Relaxed structures: Cd2HgZnSTe3

In Cd2HgZnSTe3, every Hg atom was replaced by Mg or Pb. Each began in the structure of Cd2HgZnSTe3, and the atoms and the lattice relaxed within its symmetry.

Cd2HgZnSTe3 (Amm2), relaxed in LDA (VASP):
{"group": "Amm2", "cell": {"a": 4.33, "b": 8.786, "c": 12.324}, "sites": [["Cd", "4e", 0.5, 0.2276, 0.2418], ["Hg", "2a", 0, 0, 0.4967], ["S", "2b", 0.5, 0, 0.1134], ["Te", "2b", 0.5, 0, 0.6315], ["Te", "4d", 0, 0.2356, 0.8802], ["Zn", "2a", 0, 0, 0.0142]]}

Cd2HgZnSTe3 (Amm2), relaxed in r2SCANh+SOC (our DFT code):
{"group": "Amm2", "cell": {"a": 4.401, "b": 8.921, "c": 12.525}, "sites": [["Cd", "4e", 0.5, 0.2281, 0.2418], ["Hg", "2a", 0, 0, 0.4978], ["S", "2b", 0.5, 0, 0.1136], ["Te", "2b", 0.5, 0, 0.6305], ["Te", "4d", 0, 0.2378, 0.8808], ["Zn", "2a", 0, 0, 0.0129]]}

MgCd2ZnSTe3 (Amm2), relaxed in PBEsol (our DFT code):
{"group": "Amm2", "cell": {"a": 4.352, "b": 8.853, "c": 12.354}, "sites": [["Cd", "4e", 0.5, 0.2297, 0.2415], ["Mg", "2a", 0, 0, 0.4984], ["S", "2b", 0.5, 0, 0.1137], ["Te", "2b", 0.5, 0, 0.6272], ["Te", "4d", 0, 0.2393, 0.8822], ["Zn", "2a", 0, 0, 0.0132]]}

Cd2PbZnSTe3 (Amm2), unstable to distortion according to a learned potential, relaxed in PBEsol (our DFT code):
{"group": "Amm2", "cell": {"a": 4.332, "b": 10.399, "c": 10.325}, "sites": [["Cd", "4e", 0.5, 0.2395, 0.7359], ["Pb", "2a", 0, 0, 0.404], ["S", "2b", 0.5, 0, 0.1605], ["Te", "2b", 0.5, 0, 0.6032], ["Te", "4d", 0, 0.2078, 0.906], ["Zn", "2a", 0, 0, 0.0484]]}

Cd2PbZnSTe3 (Amm2), unstable to distortion according to a learned potential, relaxed in LDA (VASP):
{"group": "Amm2", "cell": {"a": 4.3, "b": 10.36, "c": 10.104}, "sites": [["Cd", "4e", 0.5, 0.241, 0.7346], ["Pb", "2a", 0, 0, 0.4017], ["S", "2b", 0.5, 0, 0.1605], ["Te", "2b", 0.5, 0, 0.6054], ["Te", "4d", 0, 0.2087, 0.9077], ["Zn", "2a", 0, 0, 0.0478]]}

Cd2PbZnSTe3 (Amm2), unstable to distortion according to a learned potential, relaxed in r2SCANh+SOC (our DFT code):
{"group": "Amm2", "cell": {"a": 4.359, "b": 10.421, "c": 10.659}, "sites": [["Cd", "4e", 0.5, 0.2426, 0.7377], ["Pb", "2a", 0, 0, 0.4152], ["S", "2b", 0.5, 0, 0.1559], ["Te", "2b", 0.5, 0, 0.6062], ["Te", "4d", 0, 0.2059, 0.9013], ["Zn", "2a", 0, 0, 0.0448]]}

Cd2PbZnSTe3 (Amm2), held on the lattice of Cd2HgZnSTe3, relaxed in r2SCAN (our DFT code):
{"group": "Amm2", "cell": {"a": 4.414, "b": 8.954, "c": 12.542}, "sites": [["Cd", "4e", 0.5, 0.2339, 0.2457], ["Pb", "2a", 0, 0, 0.4705], ["S", "2b", 0.5, 0, 0.1266], ["Te", "2b", 0.5, 0, 0.6267], ["Te", "4d", 0, 0.1949, 0.8736], ["Zn", "2a", 0, 0, 0.0376]]}

Cd2PbZnSTe3 (Amm2), held on the lattice of Cd2HgZnSTe3, relaxed in PBEsol (our DFT code):
{"group": "Amm2", "cell": {"a": 4.369, "b": 8.871, "c": 12.437}, "sites": [["Cd", "4e", 0.5, 0.2373, 0.2457], ["Pb", "2a", 0, 0, 0.4622], ["S", "2b", 0.5, 0, 0.131], ["Te", "2b", 0.5, 0, 0.6211], ["Te", "4d", 0, 0.1877, 0.874], ["Zn", "2a", 0, 0, 0.0462]]}
